Crystal record: Y4HfTiIr2Si4 (I-42m)

Y4HfTiIr2Si4 was modelled from Y2TiCoSi2 (P-4m2) by replacing Co by Ir, then replacing 50% of the Ti by Hf in an ordered pattern. Under r2SCAN, the cell relaxed in another spin state than its last run found. The relaxed state has a net moment of 1.0 μB per cell, against 2.5, and lies 0.085 eV per cell higher. The last r2SCAN run on this cell left a force of 0.11 eV/Å, so it isn't at rest in the electronic state that this run found.

How was it computed?
Structure relaxed by r2SCAN in the program VASP. Relaxed separately: PBEsol (GPAW) and the machine-learned potential SevenNet-0.

Computing times, on virtual CPUs of a shared Intel Xeon server
Method | k-points | One run
r2SCAN (VASP) | 6×6×6 | not given
r2SCAN (GPAW) | 6×6×6 | 18 min on 8 CPUs
PBEsol (GPAW) | 6×6×6 | 5.2 min on 8 CPUs
SevenNet-0 | n/a | under 1 s on 1 CPU
PBEsol+DMFT (w2dynamics) | 6×6×6 | not given
One run is the wall time to compute the 12-atom cell from scratch, at fixed geometry with those k-points, plus any analysis of its bands, orbitals and charges, which differs between methods. DMFT's k-points and times are for primitive cells, which can have fewer atoms, and one run covers its bands and all the iterations of its loop.

r2SCAN tends to overstate a metal's moments. The density of states is a broadened average over interpolated bands, and can be 20% or more from the value at the Fermi level itself. The spins were started parallel, and another order may lie lower.

Where are the atoms?
data_Y4HfTiIr2Si4
_symmetry_space_group_name_H-M 'I-42m'
_symmetry_Int_Tables_number 121
_cell_length_a 5.666
_cell_length_b 5.666
_cell_length_c 14.78
_cell_angle_alpha 90
_cell_angle_beta 90
_cell_angle_gamma 90
loop_
_atom_site_label
_atom_site_fract_x
_atom_site_fract_y
_atom_site_fract_z
Si1 0.2449 0.2449 0.3851
Hf1 0 0 0
Ti1 0 0 0.5
Ir1 0 0.5 0
Y1 0.2502 0.2502 0.1726

What does the calculation predict?
Property | r2SCAN | PBEsol | SevenNet-0
Formation energy (eV/atom) | −0.937 | −0.889 | −0.883
Spin moment per atom (μB) | 0.21 | 0.09 | n/a
Volume per atom (Å³) | 19.77 | 19.22 | 19.90
Bulk modulus (GPa) | n/a | n/a | 108
Density of states within 0.4 eV of E_F (states/eV per atom) | 0.57 | 0.77 | n/a

It has no band gap in r2SCAN. With 8×8×8 k-points in place of 6×6×6, r2SCAN gives a spin moment per atom of 0.08 μB and a density of states within 0.4 eV of E_F of 0.66 states/eV per atom. r2SCAN-L in the program VASP has no result, as it failed a test of convergence. Dynamical mean-field theory (PBEsol+DMFT in w2dynamics; U = 3.7 eV and J = 0.57 eV on Ti d) describes the paramagnet at 600 K. Such results depend on U and J. The paramagnet is a Fermi liquid. It has a mass enhancement of 1.0 and no large unscreened d moment.

What is known of its stability?
At 0 K, SevenNet-0 finds no imaginary vibration in a supercell of 48 atoms.